Relaxed structures: Al5P3As2

Biaxial strain was applied to Al5P3As2 in the (0001) plane. Positive strain is tensile. Indices refer to the conventional cell of the ordered crystal (R3m). On the cubic axes of the simpler crystal in which P and As aren't told apart, (0001) is of the type {111}. The atoms and the rest of the lattice relaxed, so that the only stress is the imposed one.

Al5P3As2 (R3m), relaxed in r2SCAN (VASP):
{"group": "R3m", "cell": {"a": 3.926, "c": 48.094}, "sites": [["Al", "3a", 0, 0, 0], ["Al", "3a", 0, 0, 0.1992], ["Al", "3a", 0, 0, 0.3985], ["Al", "3a", 0, 0, 0.6015], ["Al", "3a", 0, 0, 0.8008], ["As", "3a", 0, 0, 0.2502], ["As", "3a", 0, 0, 0.4495], ["P", "3a", 0, 0, 0.0494], ["P", "3a", 0, 0, 0.6508], ["P", "3a", 0, 0, 0.8501]]}

Al5P3As2 (R3m), relaxed in r2SCAN-L (VASP):
{"group": "R3m", "cell": {"a": 3.919, "c": 47.99}, "sites": [["Al", "3a", 0, 0, 0.0001], ["Al", "3a", 0, 0, 0.1991], ["Al", "3a", 0, 0, 0.3984], ["Al", "3a", 0, 0, 0.6016], ["Al", "3a", 0, 0, 0.8008], ["As", "3a", 0, 0, 0.2502], ["As", "3a", 0, 0, 0.4495], ["P", "3a", 0, 0, 0.0494], ["P", "3a", 0, 0, 0.6509], ["P", "3a", 0, 0, 0.85]]}

Al5P3As2 (R3m), -2.4% biaxial strain in the (0001) plane, relaxed in r2SCAN (VASP):
{"group": "R3m", "cell": {"a": 3.832, "c": 48.688}, "sites": [["Al", "3a", 0, 0, 0.0004], ["Al", "3a", 0, 0, 0.1996], ["Al", "3a", 0, 0, 0.3988], ["Al", "3a", 0, 0, 0.6019], ["Al", "3a", 0, 0, 0.8011], ["As", "3a", 0, 0, 0.2498], ["As", "3a", 0, 0, 0.4491], ["P", "3a", 0, 0, 0.049], ["P", "3a", 0, 0, 0.6505], ["P", "3a", 0, 0, 0.8497]]}

Al5P3As2 (R3m), -2.4% biaxial strain in the (0001) plane, relaxed in PBEsol (VASP):
{"group": "R3m", "cell": {"a": 3.833, "c": 48.761}, "sites": [["Al", "3a", 0, 0, 0.0004], ["Al", "3a", 0, 0, 0.1996], ["Al", "3a", 0, 0, 0.3988], ["Al", "3a", 0, 0, 0.602], ["Al", "3a", 0, 0, 0.8012], ["As", "3a", 0, 0, 0.2498], ["As", "3a", 0, 0, 0.449], ["P", "3a", 0, 0, 0.0489], ["P", "3a", 0, 0, 0.6505], ["P", "3a", 0, 0, 0.8497]]}

Al5P3As2 (R3m), -2.4% biaxial strain in the (0001) plane, relaxed in r2SCAN-L (VASP):
{"group": "R3m", "cell": {"a": 3.825, "c": 48.596}, "sites": [["Al", "3a", 0, 0, 0.1988], ["Al", "3a", 0, 0, 0.3981], ["Al", "3a", 0, 0, 0.6011], ["Al", "3a", 0, 0, 0.8005], ["Al", "3a", 0, 0, 0.9996], ["As", "3a", 0, 0, 0.5509], ["As", "3a", 0, 0, 0.7502], ["P", "3a", 0, 0, 0.1503], ["P", "3a", 0, 0, 0.3495], ["P", "3a", 0, 0, 0.951]]}

Al5P3As2 (R3m), -1.2% biaxial strain in the (0001) plane, relaxed in r2SCAN (VASP):
{"group": "R3m", "cell": {"a": 3.879, "c": 48.385}, "sites": [["Al", "3a", 0, 0, 0.0002], ["Al", "3a", 0, 0, 0.1994], ["Al", "3a", 0, 0, 0.3987], ["Al", "3a", 0, 0, 0.6017], ["Al", "3a", 0, 0, 0.801], ["As", "3a", 0, 0, 0.25], ["As", "3a", 0, 0, 0.4493], ["P", "3a", 0, 0, 0.0492], ["P", "3a", 0, 0, 0.6506], ["P", "3a", 0, 0, 0.8499]]}

Al5P3As2 (R3m), -1.2% biaxial strain in the (0001) plane, relaxed in PBEsol (VASP):
{"group": "R3m", "cell": {"a": 3.88, "c": 48.424}, "sites": [["Al", "3a", 0, 0, 0.0002], ["Al", "3a", 0, 0, 0.1994], ["Al", "3a", 0, 0, 0.3986], ["Al", "3a", 0, 0, 0.6018], ["Al", "3a", 0, 0, 0.801], ["As", "3a", 0, 0, 0.25], ["As", "3a", 0, 0, 0.4492], ["P", "3a", 0, 0, 0.0491], ["P", "3a", 0, 0, 0.6507], ["P", "3a", 0, 0, 0.8499]]}

Al5P3As2 (R3m), -1.2% biaxial strain in the (0001) plane, relaxed in r2SCAN-L (VASP):
{"group": "R3m", "cell": {"a": 3.872, "c": 48.29}, "sites": [["Al", "3a", 0, 0, 0.0003], ["Al", "3a", 0, 0, 0.1993], ["Al", "3a", 0, 0, 0.3987], ["Al", "3a", 0, 0, 0.6017], ["Al", "3a", 0, 0, 0.801], ["As", "3a", 0, 0, 0.25], ["As", "3a", 0, 0, 0.4493], ["P", "3a", 0, 0, 0.0492], ["P", "3a", 0, 0, 0.6507], ["P", "3a", 0, 0, 0.8499]]}

Al5P3As2 (R3m), +1.2% biaxial strain in the (0001) plane, relaxed in r2SCAN (VASP):
{"group": "R3m", "cell": {"a": 3.974, "c": 47.814}, "sites": [["Al", "3a", 0, 0, 0.199], ["Al", "3a", 0, 0, 0.3984], ["Al", "3a", 0, 0, 0.6014], ["Al", "3a", 0, 0, 0.8006], ["Al", "3a", 0, 0, 0.9999], ["As", "3a", 0, 0, 0.2504], ["As", "3a", 0, 0, 0.4497], ["P", "3a", 0, 0, 0.0495], ["P", "3a", 0, 0, 0.6509], ["P", "3a", 0, 0, 0.8502]]}

Al5P3As2 (R3m), +1.2% biaxial strain in the (0001) plane, relaxed in PBEsol (VASP):
{"group": "R3m", "cell": {"a": 3.974, "c": 47.787}, "sites": [["Al", "3a", 0, 0, 0.199], ["Al", "3a", 0, 0, 0.3982], ["Al", "3a", 0, 0, 0.6014], ["Al", "3a", 0, 0, 0.8006], ["Al", "3a", 0, 0, 0.9998], ["As", "3a", 0, 0, 0.2504], ["As", "3a", 0, 0, 0.4497], ["P", "3a", 0, 0, 0.0495], ["P", "3a", 0, 0, 0.651], ["P", "3a", 0, 0, 0.8503]]}

Al5P3As2 (R3m), +1.2% biaxial strain in the (0001) plane, relaxed in r2SCAN-L (VASP):
{"group": "R3m", "cell": {"a": 3.966, "c": 47.708}, "sites": [["Al", "3a", 0, 0, 0.0002], ["Al", "3a", 0, 0, 0.1994], ["Al", "3a", 0, 0, 0.3986], ["Al", "3a", 0, 0, 0.6018], ["Al", "3a", 0, 0, 0.801], ["As", "3a", 0, 0, 0.5503], ["As", "3a", 0, 0, 0.7496], ["P", "3a", 0, 0, 0.1498], ["P", "3a", 0, 0, 0.349], ["P", "3a", 0, 0, 0.9505]]}

Al5P3As2 (R3m), +2.4% biaxial strain in the (0001) plane, relaxed in r2SCAN (VASP):
{"group": "R3m", "cell": {"a": 4.021, "c": 47.549}, "sites": [["Al", "3a", 0, 0, 0.0003], ["Al", "3a", 0, 0, 0.1996], ["Al", "3a", 0, 0, 0.3988], ["Al", "3a", 0, 0, 0.6018], ["Al", "3a", 0, 0, 0.8011], ["As", "3a", 0, 0, 0.5501], ["As", "3a", 0, 0, 0.7494], ["P", "3a", 0, 0, 0.1497], ["P", "3a", 0, 0, 0.3489], ["P", "3a", 0, 0, 0.9504]]}

Al5P3As2 (R3m), +2.4% biaxial strain in the (0001) plane, relaxed in PBEsol (VASP):
{"group": "R3m", "cell": {"a": 4.021, "c": 47.489}, "sites": [["Al", "3a", 0, 0, 0.0003], ["Al", "3a", 0, 0, 0.1995], ["Al", "3a", 0, 0, 0.3988], ["Al", "3a", 0, 0, 0.6019], ["Al", "3a", 0, 0, 0.8012], ["As", "3a", 0, 0, 0.5501], ["As", "3a", 0, 0, 0.7494], ["P", "3a", 0, 0, 0.1496], ["P", "3a", 0, 0, 0.3488], ["P", "3a", 0, 0, 0.9503]]}

Al5P3As2 (R3m), +2.4% biaxial strain in the (0001) plane, relaxed in r2SCAN-L (VASP):
{"group": "R3m", "cell": {"a": 4.013, "c": 47.436}, "sites": [["Al", "3a", 0, 0, 0.1989], ["Al", "3a", 0, 0, 0.3981], ["Al", "3a", 0, 0, 0.6012], ["Al", "3a", 0, 0, 0.8005], ["Al", "3a", 0, 0, 0.9997], ["As", "3a", 0, 0, 0.2506], ["As", "3a", 0, 0, 0.4499], ["P", "3a", 0, 0, 0.0496], ["P", "3a", 0, 0, 0.6511], ["P", "3a", 0, 0, 0.8504]]}

Al5P3As2 (R3m), +2.4% biaxial strain in the (0001) plane, other dimensions held, relaxed in r2SCAN (VASP):
{"group": "R3m", "cell": {"a": 4.021, "c": 48.093}, "sites": [["Al", "3a", 0, 0, 0.0002], ["Al", "3a", 0, 0, 0.1994], ["Al", "3a", 0, 0, 0.3987], ["Al", "3a", 0, 0, 0.6017], ["Al", "3a", 0, 0, 0.801], ["As", "3a", 0, 0, 0.5502], ["As", "3a", 0, 0, 0.7495], ["P", "3a", 0, 0, 0.1498], ["P", "3a", 0, 0, 0.349], ["P", "3a", 0, 0, 0.9505]]}

Al5P3As2 (R3m), +2.4% biaxial strain in the (0001) plane, other dimensions held, relaxed in PBEsol (VASP):
{"group": "R3m", "cell": {"a": 4.021, "c": 48.099}, "sites": [["Al", "3a", 0, 0, 0.0002], ["Al", "3a", 0, 0, 0.1994], ["Al", "3a", 0, 0, 0.3986], ["Al", "3a", 0, 0, 0.6018], ["Al", "3a", 0, 0, 0.801], ["As", "3a", 0, 0, 0.5503], ["As", "3a", 0, 0, 0.7495], ["P", "3a", 0, 0, 0.1497], ["P", "3a", 0, 0, 0.349], ["P", "3a", 0, 0, 0.9505]]}

Al5P3As2 (R3m), +2.4% biaxial strain in the (0001) plane, other dimensions held, relaxed in r2SCAN-L (VASP):
{"group": "R3m", "cell": {"a": 4.013, "c": 47.99}, "sites": [["Al", "3a", 0, 0, 0.199], ["Al", "3a", 0, 0, 0.3982], ["Al", "3a", 0, 0, 0.6014], ["Al", "3a", 0, 0, 0.8006], ["Al", "3a", 0, 0, 0.9998], ["As", "3a", 0, 0, 0.2505], ["As", "3a", 0, 0, 0.4497], ["P", "3a", 0, 0, 0.0495], ["P", "3a", 0, 0, 0.651], ["P", "3a", 0, 0, 0.8502]]}
